Crystal record: LiCu2NiF7 (C2/c)

The starting structure is that of NaCu3F7 (C2/c), with the Cu on one of its sites replaced by Ni, and Na replaced by Li.

VASP relaxed the atoms and the lattice in PBE+U, with PBE PAW potentials (Li_sv, F, Ni_pv, Cu), a 520 eV cutoff, Gaussian smearing of 0.05 eV, U = 6.2 eV on Ni d and 4×4×4 k-points along the computed cell's own vectors. r2SCAN was run once at that geometry, with no U, from the same starting spins. The spins are collinear and spin–orbit coupling is left out, so no moment has an orbital part. An atom's moment is the part within a sphere round it, so the atoms' moments needn't add up to the cell's. In a test, such moments on V to Ni lay typically 0.2 to 0.4 μB from measured ordered moments. In a test, a search of spin orders like the one below ended with antiparallel spins for three in four known antiferromagnets, and with parallel ones for seven in eight ferromagnets.

Computing times, on virtual CPUs of a shared Intel Xeon server
Method | k-points | Work | Runs | Total CPU time
PBE+U (VASP) | 4×4×4 | 1 cell of 22 atoms, relaxed | 6 | 27 h
r2SCAN (VASP) | 4×4×4 | 1 cell of 22 atoms, fixed geometry | 1 | 7.3 h
A total includes any relaxation, mostly from another method's geometry, and further runs for band edges, spin states, other properties or references, whose cells and meshes can differ.

A machine-learned potential finds that the relaxed structure, once disturbed, distorts and gains about 17 meV per atom or more. The PBE+U formation energy is against the pure elements, each relaxed by the same method but with no U on Ni. It includes the fitted corrections of Wang et al. (2021) that the Materials Project uses: −0.462 eV for each F and −2.541 eV for each Ni. In a test on known compounds, such values lay typically 0.05 eV per atom from measured enthalpies, and over 0.18 in one case of ten. It doesn't show whether the crystal is stable against other compounds.

The crystal is monoclinic (C2/c). Its 22-atom cell in JSON:
{"lattice_angstrom": [[5.8229, -3.7751, -0.003], [5.8229, 3.7751, -0.003], [-3.4079, 0.0, 6.1531]], "species": ["Li", "Li", "F", "F", "F", "F", "F", "F", "F", "F", "F", "F", "F", "F", "F", "F", "Ni", "Ni", "Cu", "Cu", "Cu", "Cu"], "fractional": [[0.5, 0.5, 0.0], [0.5, 0.5, 0.5], [0.8988, 0.1012, 0.25], [0.1012, 0.8988, 0.75], [0.4061, 0.3177, 0.079], [0.6823, 0.5939, 0.421], [0.5939, 0.6823, 0.921], [0.3177, 0.4061, 0.579], [0.3589, 0.0055, 0.1999], [0.9945, 0.6411, 0.3001], [0.1255, 0.7005, 0.0046], [0.2995, 0.8745, 0.4954], [0.8745, 0.2995, 0.9954], [0.7005, 0.1255, 0.5046], [0.0055, 0.3589, 0.6999], [0.6411, 0.9945, 0.8001], [0.0, 0.5, 0.5], [0.5, 0.0, 0.0], [0.5, 0.0, 0.5], [0.0, 0.5, 0.0], [0.0, 0.0, 0.5], [0.0, 0.0, 0.0]]}

Spin moments in μB, in the same order of atoms:
PBE+U: 0.00 0.00 0.00 0.00 −0.02 0.02 −0.02 0.02 0.03 −0.03 0.00 0.00 0.00 0.00 −0.03 0.03 1.83 −1.83 0.64 −0.64 −0.64 0.64
r2SCAN: 0.00 0.00 0.00 0.00 −0.03 0.04 −0.03 0.04 0.02 −0.01 0.00 0.00 0.00 0.00 −0.01 0.02 1.75 −1.75 0.73 −0.73 −0.74 0.74

Net spin moment of the 22-atom cell: PBE+U gives 0.00 μB, r2SCAN gives 0.01 μB
Formation energy: PBE+U gives −2.118 eV/atom
Volume: PBE+U gives 12.29 Å³ per atom

In PBE+U the state given has antiparallel spins that cancel, and a gap at the computed k-points. Its spins started with sizes of 3 μB on Ni and 1 μB on Cu. The crystal was first relaxed from a start with parallel spins, and two other patterns of signs were then tried at that geometry. The lower lay 34 meV per atom of Cu or Ni below the first state, so it was relaxed in its turn and is the one given. The first had parallel spins, with a net moment of 8.00 μB for this cell. An order that wasn't tried may lie lower. The relaxation kept the symmetry of the atoms and their starting spins. Any distortions of under 0.02 Å were then averaged out.